Zr3Pd4Sb4 (I-42m)

The starting structure is a calculated one from the Open Quantum Materials Database.

VASP relaxed the cell in r2SCAN, with PBE PAW potentials (Zr_sv, Pd, Sb), a 450 eV cutoff, Gaussian smearing of 0.1 eV. That geometry also served for the hybrid HSE06 (VASP). A copy was also relaxed with PBEsol (VASP).

Computing times, on virtual CPUs of a shared Intel Xeon server
Method | k-points | One run
r2SCAN (VASP) | 7×7×7 | not given
r2SCAN (GPAW) | 7×7×7 | 18 min on 8 CPUs
PBEsol (VASP) | 7×7×7 | not given
HSE06 (VASP) | 6×6×6 | not given
PBEsol+DMFT (w2dynamics) | 6×6×6 | not given
One run is the wall time to compute the 11-atom cell from scratch, at fixed geometry with those k-points, plus any analysis of its bands, orbitals and charges, which differs between methods. HSE06 (VASP) takes its exact exchange from every second k-point along each axis. DMFT's k-points and times are for primitive cells, which can have fewer atoms, and one run covers its bands and all the iterations of its loop.

Spin-orbit coupling is left out of the properties listed below, though the crystal holds Sb.

Band gap (eV): r2SCAN gives 0.84, HSE06 gives 0.95, PBEsol gives 0.69
Formation energy (eV/atom): r2SCAN gives −0.842, PBEsol gives −0.766
Volume per atom (Å³): r2SCAN gives 22.94, PBEsol gives 22.39
Harmonic-mean electron mass (m_e): r2SCAN gives 0.557, PBEsol gives 0.521
Harmonic-mean hole mass (m_e): PBEsol gives 0.60

In r2SCAN the gap is indirect; the valence edge is mainly Zr d and Pd p; the conduction edge is mainly Pd d and Zr d. Dynamical mean-field theory (PBEsol+DMFT in w2dynamics; U = 5.1 eV and J = 0.7 eV on Pd d; a static U of 2 eV on Sb p) describes the paramagnet at 600 K. Such results depend on U and J, and a gap is typically 0.6 eV off. The paramagnet is an insulator, whose states are 9% Pd d just below the gap and 16% just above. It has a gap of about 0.6 eV and no large unscreened d moment.

At 0 K, the machine-learned potential PET-MAD-S 1.6 finds no imaginary vibration at the zone centre.

The crystal is tetragonal (I-42m). Its primitive cell in JSON:
{"lattice_angstrom": [[-3.1743, 3.1743, 6.26], [3.1743, -3.1743, 6.26], [3.1743, 3.1743, -6.26]], "species": ["Zr", "Zr", "Zr", "Pd", "Pd", "Pd", "Pd", "Sb", "Sb", "Sb", "Sb"], "fractional": [[0.0, 0.0, 0.0], [0.25, 0.75, 0.5], [0.75, 0.25, 0.5], [0.8886, 0.369, 0.0], [0.631, 0.631, 0.5196], [0.369, 0.8886, 0.0], [0.1114, 0.1114, 0.4804], [0.0, 0.5, 0.5], [0.5, 0.0, 0.5], [0.2604, 0.2604, 0.0], [0.7396, 0.7396, 0.0]]}